Relaxed structures: In2TeSe

In In2TeSe, every In atom was replaced by Al or Ga. Each began in the structure of In2TeSe, and the atoms and the lattice relaxed within its symmetry.

In2TeSe (P63mc), relaxed in LDA (GPAW):
{"group": "P6_3mc", "cell": {"a": 4.102, "c": 16.76}, "sites": [["In", "2b", "1/3", "2/3", 0.1722], ["In", "2b", "1/3", "2/3", 0.3351], ["Se", "2b", "1/3", "2/3", 0.9065], ["Te", "2b", "1/3", "2/3", 0.5861]]}

Al2TeSe (P63mc), relaxed in LDA (CP2K):
{"group": "P6_3mc", "cell": {"a": 3.875, "c": 16.647}, "sites": [["Al", "2b", "1/3", "2/3", 0.1776], ["Al", "2b", "1/3", "2/3", 0.3302], ["Se", "2b", "1/3", "2/3", 0.8956], ["Te", "2b", "1/3", "2/3", 0.5967]]}
